Relaxed structures: Y4Rh3Pt

One point defect at a time was put into Y4Rh3Pt: Rh vacancy (site 1 of 3); Rh vacancy (site 2 of 3); Rh vacancy (site 3 of 3). The perfect cell has 32 atoms. Its lattice was held, and the atoms relaxed.

A neutral Rh vacancy (site 1 of 3) in Y4Rh3Pt (P4/mmm), 32-atom cell, relaxed in r2SCAN:
{"group": "I4/mmm", "cell": {"a": 9.676, "c": 13.826}, "sites": [["Pt", "8f", 0.25, 0.25, 0.25], ["Rh", "2b", 0, 0, 0.5], ["Rh", "4c", 0, 0.5, 0], ["Rh", "4d", 0, 0.5, 0.25], ["Rh", "4e", 0, 0, 0.2509], ["Rh", "8h", 0.249, 0.249, 0.5], ["Y", "16n", 0, 0.2496, 0.1239], ["Y", "16n", 0, 0.2502, 0.3757]]}

A neutral Rh vacancy (site 1 of 3) in Y4Rh3Pt (P4/mmm), 32-atom cell, relaxed in PBEsol:
{"group": "I4/mmm", "cell": {"a": 9.591, "c": 13.676}, "sites": [["Pt", "8f", 0.25, 0.25, 0.25], ["Rh", "2b", 0, 0, 0.5], ["Rh", "4c", 0, 0.5, 0], ["Rh", "4d", 0, 0.5, 0.25], ["Rh", "4e", 0, 0, 0.2514], ["Rh", "8h", 0.2486, 0.2486, 0.5], ["Y", "16n", 0, 0.2495, 0.1237], ["Y", "16n", 0, 0.2503, 0.3757]]}

A neutral Rh vacancy (site 2 of 3) in Y4Rh3Pt (P4/mmm), 32-atom cell, relaxed in r2SCAN:
{"group": "I4/mmm", "cell": {"a": 9.676, "c": 13.826}, "sites": [["Pt", "8h", 0.2496, 0.2496, 0], ["Rh", "2b", 0, 0, 0.5], ["Rh", "4c", 0, 0.5, 0], ["Rh", "4d", 0, 0.5, 0.25], ["Rh", "4e", 0, 0, 0.2503], ["Rh", "8f", 0.25, 0.25, 0.25], ["Y", "16n", 0, 0.25, 0.1258], ["Y", "16n", 0, 0.2502, 0.3741]]}

A neutral Rh vacancy (site 2 of 3) in Y4Rh3Pt (P4/mmm), 32-atom cell, relaxed in PBEsol:
{"group": "I4/mmm", "cell": {"a": 9.591, "c": 13.676}, "sites": [["Pt", "8h", 0.2497, 0.2497, 0.5], ["Rh", "2b", 0, 0, 0.5], ["Rh", "4c", 0, 0.5, 0], ["Rh", "4d", 0, 0.5, 0.25], ["Rh", "4e", 0, 0, 0.2509], ["Rh", "8f", 0.25, 0.25, 0.25], ["Y", "16n", 0, 0.2498, 0.1258], ["Y", "16n", 0, 0.2503, 0.3739]]}

A neutral Rh vacancy (site 3 of 3) in Y4Rh3Pt (P4/mmm), 32-atom cell, relaxed in r2SCAN:
{"group": "I4/mmm", "cell": {"a": 9.676, "c": 13.826}, "sites": [["Pt", "4d", 0, 0.5, 0.25], ["Pt", "4e", 0, 0, 0.2495], ["Rh", "2b", 0, 0, 0.5], ["Rh", "4c", 0, 0.5, 0], ["Rh", "8f", 0.25, 0.25, 0.25], ["Rh", "8h", 0.2496, 0.2496, 0.5], ["Y", "16n", 0, 0.2498, 0.1243], ["Y", "16n", 0, 0.2504, 0.3758]]}

A neutral Rh vacancy (site 3 of 3) in Y4Rh3Pt (P4/mmm), 32-atom cell, relaxed in PBEsol:
{"group": "I4/mmm", "cell": {"a": 9.591, "c": 13.676}, "sites": [["Pt", "4d", 0, 0.5, 0.25], ["Pt", "4e", 0, 0, 0.2498], ["Rh", "2a", 0, 0, 0], ["Rh", "4c", 0, 0.5, 0], ["Rh", "8f", 0.25, 0.25, 0.25], ["Rh", "8h", 0.2492, 0.2492, 0], ["Y", "16n", 0, 0.2496, 0.3759], ["Y", "16n", 0, 0.2505, 0.1242]]}
